Relaxed structures: Sn6SiO8

The amount of Mn in Sn6SiO8 was varied, by putting it in place of one Sn atom in cells of 30 and 15 atoms. In each cell the atoms and the lattice relaxed.

Mn substituting for Sn in Sn6SiO8 (F-43m), 8.33% Mn, spin-polarized, relaxed in HSE06:
{"group": "Pmm2", "cell": {"a": 7.317, "b": 7.39, "c": 10.106}, "sites": [["Mn", "1a", 0, 0, 0.7744], ["O", "2e", 0.2011, 0, 0.0997], ["O", "2e", 0.3114, 0, 0.8356], ["O", "2f", 0.1842, 0.5, 0.3467], ["O", "2f", 0.294, 0.5, 0.6093], ["O", "2g", 0, 0.22, 0.8857], ["O", "2g", 0, 0.3162, 0.1602], ["O", "2h", 0.5, 0.1843, 0.6555], ["O", "2h", 0.5, 0.2932, 0.3972], ["Si", "1b", 0, 0.5, 0.2521], ["Si", "1c", 0.5, 0, 0.7475], ["Sn", "1a", 0, 0, 0.2428], ["Sn", "1d", 0.5, 0.5, 0.2573], ["Sn", "1d", 0.5, 0.5, 0.7503], ["Sn", "4i", 0.2378, 0.2399, 0.9941], ["Sn", "4i", 0.2601, 0.2613, 0.5049]]}

Mn substituting for Sn in Sn6SiO8 (F-43m), 8.33% Mn, spin-polarized, relaxed in PBEsol:
{"group": "Pmm2", "cell": {"a": 7.262, "b": 7.324, "c": 9.975}, "sites": [["Mn", "1a", 0, 0, 0.7721], ["O", "2e", 0.206, 0, 0.1033], ["O", "2e", 0.3091, 0, 0.8386], ["O", "2f", 0.1863, 0.5, 0.3465], ["O", "2f", 0.288, 0.5, 0.6124], ["O", "2g", 0, 0.2204, 0.8796], ["O", "2g", 0, 0.3136, 0.1577], ["O", "2h", 0.5, 0.1867, 0.6562], ["O", "2h", 0.5, 0.2876, 0.3946], ["Si", "1b", 0, 0.5, 0.251], ["Si", "1c", 0.5, 0, 0.7491], ["Sn", "1a", 0, 0, 0.2475], ["Sn", "1d", 0.5, 0.5, 0.2543], ["Sn", "1d", 0.5, 0.5, 0.7539], ["Sn", "4i", 0.2403, 0.242, 0.9934], ["Sn", "4i", 0.2565, 0.2578, 0.5052]]}

Mn substituting for Sn in Sn6SiO8 (F-43m), 8.33% Mn, spin-polarized, relaxed in r2SCAN:
{"group": "Pmm2", "cell": {"a": 7.32, "b": 7.38, "c": 10.013}, "sites": [["Mn", "1a", 0, 0, 0.7684], ["O", "2e", 0.2012, 0, 0.1004], ["O", "2e", 0.3111, 0, 0.8369], ["O", "2f", 0.1845, 0.5, 0.3472], ["O", "2f", 0.2932, 0.5, 0.6116], ["O", "2g", 0, 0.2179, 0.8817], ["O", "2g", 0, 0.3155, 0.1593], ["O", "2h", 0.5, 0.185, 0.6562], ["O", "2h", 0.5, 0.2925, 0.3972], ["Si", "1b", 0, 0.5, 0.2519], ["Si", "1c", 0.5, 0, 0.7484], ["Sn", "1a", 0, 0, 0.245], ["Sn", "1d", 0.5, 0.5, 0.256], ["Sn", "1d", 0.5, 0.5, 0.7541], ["Sn", "4i", 0.2377, 0.2398, 0.9926], ["Sn", "4i", 0.2594, 0.2606, 0.5062]]}

Mn substituting for Sn in Sn6SiO8 (F-43m), 16.7% Mn, spin-polarized, relaxed in HSE06:
{"group": "Imm2", "cell": {"a": 7.306, "b": 7.406, "c": 9.789}, "sites": [["Mn", "2a", 0, 0, 0.231], ["O", "4c", 0.1884, 0.5, 0.6585], ["O", "4c", 0.2013, 0, 0.8932], ["O", "4d", 0, 0.2193, 0.115], ["O", "4d", 0, 0.3151, 0.8428], ["Si", "2b", 0, 0.5, 0.7499], ["Sn", "2a", 0, 0, 0.7456], ["Sn", "8e", 0.237, 0.2392, 0.0011]]}

Mn substituting for Sn in Sn6SiO8 (F-43m), 16.7% Mn, spin-polarized, relaxed in PBEsol:
{"group": "Imm2", "cell": {"a": 7.236, "b": 7.332, "c": 9.685}, "sites": [["Mn", "2a", 0, 0, 0.2303], ["O", "4c", 0.191, 0.5, 0.6576], ["O", "4c", 0.2075, 0, 0.89], ["O", "4d", 0, 0.2209, 0.1196], ["O", "4d", 0, 0.3125, 0.844], ["Si", "2b", 0, 0.5, 0.7501], ["Sn", "2a", 0, 0, 0.7419], ["Sn", "8e", 0.2411, 0.2423, 0.0013]]}

Mn substituting for Sn in Sn6SiO8 (F-43m), 16.7% Mn, spin-polarized, relaxed in r2SCAN:
{"group": "Imm2", "cell": {"a": 7.307, "b": 7.392, "c": 9.669}, "sites": [["Mn", "2a", 0, 0, 0.2359], ["O", "4c", 0.1886, 0.5, 0.6575], ["O", "4c", 0.202, 0, 0.8909], ["O", "4d", 0, 0.2177, 0.1178], ["O", "4d", 0, 0.3144, 0.8432], ["Si", "2b", 0, 0.5, 0.7497], ["Sn", "2a", 0, 0, 0.7414], ["Sn", "8e", 0.2375, 0.2394, 0.0011]]}
